Relaxed structures: Co4GaSe8

Films of Co4GaSe8 with (001) faces were cut to different thicknesses. Each has the bulk's composition, and bare surfaces. Indices refer to the conventional cell of the ordered crystal (F-43m). The in-plane lattice was held at the bulk's, and all atoms relaxed.

Co4GaSe8 (F-43m), relaxed in PBEsol:
{"group": "F-43m", "cell": {"a": 9.972}, "sites": [["Co", "16e", 0.1211, 0.1211, 0.3789], ["Ga", "4a", 0, 0, 0], ["Se", "16e", 0.1109, 0.1109, 0.6109], ["Se", "16e", 0.1403, 0.1403, 0.1403]]}

Co4GaSe8 (F-43m), relaxed in r2SCAN+rVV10:
{"group": "F-43m", "cell": {"a": 9.997}, "sites": [["Co", "16e", 0.1208, 0.1208, 0.3792], ["Ga", "4a", 0, 0, 0], ["Se", "16e", 0.1128, 0.1128, 0.6128], ["Se", "16e", 0.1387, 0.1387, 0.1387]]}

The (001) surface of Co4GaSe8 (F-43m), 5.0 Å film, relaxed in r2SCAN:
13
Lattice="7.1078 0 0 0 7.1078 0 0 0 15.7988" pbc="T T F"
Se 0 1.406 6.371
Se 0 5.702 6.371
Se 3.554 1.428 6.701
Se 3.554 5.679 6.701
Co 1.699 0 7.206
Co 5.408 0 7.206
Ga 3.554 3.554 7.899
Co 0 1.699 8.593
Co 0 5.408 8.593
Se 1.428 3.554 9.098
Se 5.679 3.554 9.098
Se 1.406 0 9.428
Se 5.702 0 9.428

The (001) surface of Co4GaSe8 (F-43m), 5.0 Å film, relaxed in PBEsol:
13
Lattice="7.0514 0 0 0 7.0514 0 0 0 15.7988" pbc="T T F"
Se 0 1.398 6.371
Se 0 5.653 6.371
Se 3.526 1.396 6.709
Se 3.526 5.655 6.709
Co 1.67 0 7.215
Co 5.381 0 7.215
Ga 3.526 3.526 7.899
Co 0 1.67 8.584
Co 0 5.381 8.584
Se 1.396 3.526 9.089
Se 5.655 3.526 9.089
Se 1.398 0 9.428
Se 5.653 0 9.428

The (001) surface of Co4GaSe8 (F-43m), 5.0 Å film, relaxed in r2SCAN+rVV10:
13
Lattice="7.0686 0 0 0 7.0686 0 0 0 15.7988" pbc="T T F"
Se 0 1.415 6.372
Se 0 5.653 6.372
Se 3.534 1.426 6.687
Se 3.534 5.643 6.687
Co 1.686 0 7.205
Co 5.383 0 7.205
Ga 3.534 3.534 7.899
Co 0 1.686 8.594
Co 0 5.383 8.594
Se 1.426 3.534 9.112
Se 5.643 3.534 9.112
Se 1.415 0 9.426
Se 5.653 0 9.426

The (001) surface of Co4GaSe8 (F-43m), 10.0 Å film, relaxed in r2SCAN:
26
Lattice="7.1078 0 0 0 7.1078 0 0 0 20.7849" pbc="T T F"
Se 3.554 1.521 6.464
Se 3.554 5.587 6.464
Se 0 1.534 6.778
Se 0 5.574 6.778
Co 1.769 0 6.909
Co 5.339 0 6.909
Ga 3.554 3.554 7.776
Se 1.603 0 9.14
Se 5.504 0 9.14
Co 0 1.687 9.162
Co 0 5.421 9.162
Se 1.58 3.554 9.253
Se 5.528 3.554 9.253
Se 0 1.974 11.532
Se 0 5.134 11.532
Se 3.554 1.951 11.645
Co 1.867 3.554 11.622
Co 5.241 3.554 11.622
Se 3.554 5.157 11.645
Ga 0 0 13.009
Co 3.554 1.785 13.876
Co 3.554 5.323 13.876
Se 2.02 3.554 14.007
Se 5.088 3.554 14.007
Se 2.033 0 14.321
Se 5.075 0 14.321

The (001) surface of Co4GaSe8 (F-43m), 10.0 Å film, relaxed in PBEsol:
26
Lattice="7.0514 0 0 0 7.0514 0 0 0 20.7849" pbc="T T F"
Se 3.526 1.471 6.536
Se 3.526 5.58 6.536
Se 0 1.509 6.813
Se 0 5.543 6.813
Co 1.758 0 6.98
Co 5.293 0 6.98
Ga 3.526 3.526 7.823
Se 1.593 0 9.2
Se 5.458 0 9.2
Co 0 1.656 9.181
Co 0 5.395 9.181
Se 1.534 3.526 9.272
Se 5.517 3.526 9.272
Se 0 1.991 11.513
Se 0 5.06 11.513
Se 3.526 1.933 11.585
Co 1.87 3.526 11.604
Co 5.182 3.526 11.604
Se 3.526 5.119 11.585
Ga 0 0 12.962
Co 3.526 1.767 13.805
Co 3.526 5.284 13.805
Se 2.017 3.526 13.972
Se 5.034 3.526 13.972
Se 2.054 0 14.249
Se 4.997 0 14.249

The (001) surface of Co4GaSe8 (F-43m), 10.0 Å film, relaxed in r2SCAN+rVV10:
26
Lattice="7.0686 0 0 0 7.0686 0 0 0 20.7849" pbc="T T F"
Se 3.534 1.517 6.465
Se 3.534 5.552 6.465
Se 0 1.54 6.788
Se 0 5.529 6.788
Co 1.759 0 6.916
Co 5.309 0 6.916
Ga 3.534 3.534 7.782
Se 1.61 0 9.148
Se 5.459 0 9.148
Co 0 1.677 9.167
Co 0 5.391 9.167
Se 1.574 3.534 9.257
Se 5.495 3.534 9.257
Se 0 1.96 11.528
Se 0 5.108 11.528
Se 3.534 1.924 11.637
Co 1.857 3.534 11.618
Co 5.212 3.534 11.618
Se 3.534 5.144 11.637
Ga 0 0 13.002
Co 3.534 1.775 13.869
Co 3.534 5.294 13.869
Se 1.995 3.534 13.997
Se 5.074 3.534 13.997
Se 2.018 0 14.32
Se 5.051 0 14.32

The (001) surface of Co4GaSe8 (F-43m), 15.0 Å film, relaxed in r2SCAN:
39
Lattice="7.1078 0 0 0 7.1078 0 0 0 25.771" pbc="T T F"
Se 3.554 1.521 6.442
Se 3.554 5.586 6.442
Se 0 1.528 6.748
Se 0 5.579 6.748
Co 1.774 0 6.901
Co 5.334 0 6.901
Ga 3.554 3.554 7.766
Se 1.614 0 9.129
Se 5.493 0 9.129
Co 0 1.686 9.126
Co 0 5.422 9.126
Se 1.589 3.554 9.237
Se 5.519 3.554 9.237
Se 0 1.981 11.498
Se 0 5.127 11.498
Co 1.842 3.554 11.657
Co 5.266 3.554 11.657
Se 3.554 1.971 11.775
Se 3.554 5.137 11.775
Ga 0 0 12.886
Se 1.971 3.554 13.996
Se 5.137 3.554 13.996
Co 3.554 1.842 14.114
Co 3.554 5.266 14.114
Se 1.981 0 14.273
Se 5.127 0 14.273
Se 3.554 1.589 16.534
Se 3.554 5.519 16.534
Co 1.686 0 16.645
Co 5.422 0 16.645
Se 0 1.614 16.642
Se 0 5.493 16.642
Ga 3.554 3.554 18.005
Co 0 1.774 18.87
Co 0 5.334 18.87
Se 1.528 0 19.023
Se 5.579 0 19.023
Se 1.521 3.554 19.329
Se 5.586 3.554 19.329

The (001) surface of Co4GaSe8 (F-43m), 15.0 Å film, relaxed in PBEsol:
39
Lattice="7.0514 0 0 0 7.0514 0 0 0 25.771" pbc="T T F"
Se 3.526 1.446 6.661
Se 3.526 5.605 6.661
Se 0 1.488 6.776
Se 0 5.564 6.776
Co 1.753 0 7.126
Co 5.298 0 7.126
Ga 3.526 3.526 7.897
Co 0 1.616 9.148
Co 0 5.435 9.148
Se 1.638 0 9.339
Se 5.413 0 9.339
Se 1.528 3.526 9.285
Se 5.523 3.526 9.285
Se 0 1.993 11.497
Se 0 5.058 11.497
Co 1.815 3.526 11.659
Co 5.236 3.526 11.659
Se 3.526 1.97 11.793
Se 3.526 5.082 11.793
Ga 0 0 12.886
Se 1.97 3.526 13.978
Se 5.082 3.526 13.978
Co 3.526 1.815 14.112
Co 3.526 5.236 14.112
Se 1.993 0 14.274
Se 5.058 0 14.274
Se 0 1.638 16.432
Se 0 5.413 16.432
Se 3.526 1.528 16.486
Se 3.526 5.523 16.486
Co 1.616 0 16.623
Co 5.435 0 16.623
Ga 3.526 3.526 17.874
Co 0 1.753 18.645
Co 0 5.298 18.645
Se 1.488 0 18.995
Se 5.564 0 18.995
Se 1.446 3.526 19.11
Se 5.605 3.526 19.11

The (001) surface of Co4GaSe8 (F-43m), 15.0 Å film, relaxed in r2SCAN+rVV10:
39
Lattice="7.0686 0 0 0 7.0686 0 0 0 25.771" pbc="T T F"
Se 3.534 1.518 6.452
Se 3.534 5.551 6.452
Se 0 1.534 6.769
Se 0 5.534 6.769
Co 1.764 0 6.92
Co 5.304 0 6.92
Ga 3.534 3.534 7.782
Se 1.622 0 9.15
Se 5.446 0 9.15
Co 0 1.676 9.143
Co 0 5.393 9.143
Se 1.583 3.534 9.253
Se 5.486 3.534 9.253
Se 0 1.969 11.503
Se 0 5.099 11.503
Co 1.83 3.534 11.661
Co 5.239 3.534 11.661
Se 3.534 1.946 11.772
Se 3.534 5.123 11.772
Ga 0 0 12.886
Se 1.946 3.534 13.999
Se 5.123 3.534 13.999
Co 3.534 1.83 14.11
Co 3.534 5.239 14.11
Se 1.969 0 14.268
Se 5.099 0 14.268
Se 3.534 1.583 16.518
Se 3.534 5.486 16.518
Co 1.676 0 16.628
Co 5.393 0 16.628
Se 0 1.622 16.621
Se 0 5.446 16.621
Ga 3.534 3.534 17.989
Co 0 1.764 18.851
Co 0 5.304 18.851
Se 1.534 0 19.002
Se 5.534 0 19.002
Se 1.518 3.534 19.319
Se 5.551 3.534 19.319
